Relaxed structures: VSi5C6

A uniaxial stress strained VSi5C6 along [001]. Positive strain is tensile. Indices refer to the conventional cell of the ordered crystal (P-4m2). The atoms and the rest of the lattice relaxed, so that the only stress is the imposed one.

VSi5C6 (P-4m2), +0.75% uniaxial strain along [001], relaxed in PBEsol (GPAW):
{"group": "P-4m2", "cell": {"a": 3.089, "c": 13.321}, "sites": [["C", "2g", 0, 0.5, 0.0881], ["C", "2g", 0, 0.5, 0.4177], ["C", "2g", 0, 0.5, 0.7469], ["Si", "1c", 0.5, 0.5, 0.5], ["Si", "2e", 0, 0, 0.3357], ["Si", "2f", 0.5, 0.5, 0.1694], ["V", "1a", 0, 0, 0]]}

VSi5C6 (P-4m2), +1.5% uniaxial strain along [001], relaxed in PBEsol (GPAW):
{"group": "P-4m2", "cell": {"a": 3.083, "c": 13.42}, "sites": [["C", "2g", 0, 0.5, 0.0883], ["C", "2g", 0, 0.5, 0.4178], ["C", "2g", 0, 0.5, 0.7467], ["Si", "1c", 0.5, 0.5, 0.5], ["Si", "2e", 0, 0, 0.3358], ["Si", "2f", 0.5, 0.5, 0.1697], ["V", "1a", 0, 0, 0]]}

VSi5C6 (P-4m2), +2.25% uniaxial strain along [001], relaxed in PBEsol (GPAW):
{"group": "P-4m2", "cell": {"a": 3.077, "c": 13.519}, "sites": [["C", "2g", 0, 0.5, 0.0885], ["C", "2g", 0, 0.5, 0.4178], ["C", "2g", 0, 0.5, 0.7466], ["Si", "1c", 0.5, 0.5, 0.5], ["Si", "2e", 0, 0, 0.3359], ["Si", "2f", 0.5, 0.5, 0.17], ["V", "1a", 0, 0, 0]]}

VSi5C6 (P-4m2), +2.25% uniaxial strain along [001], other dimensions held, relaxed in PBEsol (GPAW):
{"group": "P-4m2", "cell": {"a": 3.096, "c": 13.519}, "sites": [["C", "2g", 0, 0.5, 0.0884], ["C", "2g", 0, 0.5, 0.4178], ["C", "2g", 0, 0.5, 0.7466], ["Si", "1c", 0.5, 0.5, 0.5], ["Si", "2e", 0, 0, 0.3359], ["Si", "2f", 0.5, 0.5, 0.1698], ["V", "1a", 0, 0, 0]]}
